Tetragonal Mg5Sn3 from first principles

This crystal was derived from In5Sn3 (P4/mmm) by replacing In by Cd, then replacing Cd by Mg.

Structure relaxed by r2SCAN in our DFT code. Relaxed separately: PBEsol (our DFT code) and the machine-learned potential PET-OMat-S.

Computing times, on virtual CPUs of a shared AMD EPYC server
Method | k-points | One run
r2SCAN (our DFT code) | 12×12×2 | 80 s on 1 CPU
PBEsol (our DFT code) | 12×12×2 | 37 s on 1 CPU
MS2 (VASP) | 12×12×2 | not given
HSEsol (our DFT code) | 10×10×2 | 1.8 min on 6 CPUs
PET-OMat-S | n/a | under 1 s on 1 CPU
One run is the wall time to compute the 8-atom cell from scratch, at fixed geometry with those k-points, plus any analysis of its bands, orbitals and charges, which differs between methods.

r2SCAN: This metal's shear constants change too much with the k-mesh or smearing to give. The density of states is a broadened average over interpolated bands, and can be 20% or more from the value at the Fermi level itself.

Property | Method and value
Formation energy (eV/atom) | r2SCAN gives −0.054, PBEsol gives −0.126, PET-OMat-S gives −0.089
Volume per atom (Å³) | r2SCAN gives 23.39, PBEsol gives 23.17, PET-OMat-S gives 24.05
Bulk modulus (GPa) | r2SCAN gives 47, PBEsol gives 46, PET-OMat-S gives 42
Density of states at E_F (states/eV per atom) | r2SCAN gives 0.38, PBEsol gives 0.41
Highest phonon at Γ (cm⁻¹) | PBEsol gives 218, PET-OMat-S gives 204

It has no band gap in r2SCAN. It has none in HSEsol either. r2SCAN-L in the program VASP has no result, as it failed a test of convergence.

At 0 K, PBEsol finds no imaginary vibration at the zone centre.

The crystal is tetragonal, P4/mmm (No. 123), with a = 3.274 Å, c = 17.460 Å. Its sites are Mg 1a (0, 0, 0), 2g (0, 0, 0.2485), 2h (1/2, 1/2, 0.3758); Sn 1b (0, 0, 1/2), 2h (1/2, 1/2, 0.1239).